Relaxed structures: CaSn2Bi2

Films of CaSn2Bi2 with (001) faces were cut to different thicknesses. Each has the bulk's composition, and bare surfaces. Indices refer to the conventional cell of the ordered crystal (Cmcm). The in-plane lattice was held at the bulk's, and all atoms relaxed.

The (001) surface of CaSn2Bi2 (Cmcm), 4.6 Å film, relaxed in PBEsol:
10
Lattice="13.3632 -0.0004 0 -0.8178 4.6035 0 0 0 15.311" pbc="T T F"
Bi 10.073 1.79 5.695
Sn 11.689 4.451 5.993
Bi 5.951 3.432 6.631
Sn 0.923 2.538 7.003
Ca 3.798 0.675 7.358
Ca 8.747 3.928 7.953
Sn 11.623 2.065 8.308
Bi 6.595 1.172 8.68
Sn 0.856 0.152 9.318
Bi 2.472 2.814 9.616

The (001) surface of CaSn2Bi2 (Cmcm), 6.9 Å film, relaxed in PBEsol:
15
Lattice="13.3632 -0.0004 0 -0.8178 4.6035 0 0 0 17.6219" pbc="T T F"
Bi 9.433 1.676 6.393
Bi 6.052 3.45 6.511
Ca 4.099 0.728 6.58
Sn 11.102 4.347 6.582
Sn 0.597 2.481 6.937
Sn 1.611 0.286 8.811
Bi 6.568 1.167 8.811
Sn 11.517 2.046 8.811
Bi 3.566 3.008 8.811
Ca 8.511 3.886 8.811
Sn 0.597 2.481 10.685
Ca 4.099 0.728 11.042
Sn 11.102 4.347 11.04
Bi 6.052 3.45 11.111
Bi 9.433 1.676 11.229

The (001) surface of CaSn2Bi2 (Cmcm), 9.2 Å film, relaxed in PBEsol:
20
Lattice="13.3632 -0.0004 0 -0.8178 4.6035 0 0 0 19.9329" pbc="T T F"
Sn 11.325 4.386 6.325
Bi 9.715 1.726 6.391
Bi 6.129 3.463 6.684
Ca 3.906 0.694 6.766
Sn 0.881 2.531 6.776
Bi 6.44 1.144 8.736
Sn 11.772 2.091 8.662
Ca 8.64 3.909 8.725
Sn 1.169 0.208 8.825
Bi 3.171 2.938 8.933
Bi 9.374 1.665 11
Sn 11.376 4.395 11.108
Ca 3.905 0.694 11.208
Bi 6.105 3.459 11.197
Sn 0.773 2.512 11.271
Bi 6.417 1.14 13.249
Sn 11.664 2.072 13.156
Ca 8.639 3.909 13.167
Bi 2.831 2.877 13.542
Sn 1.221 0.217 13.608
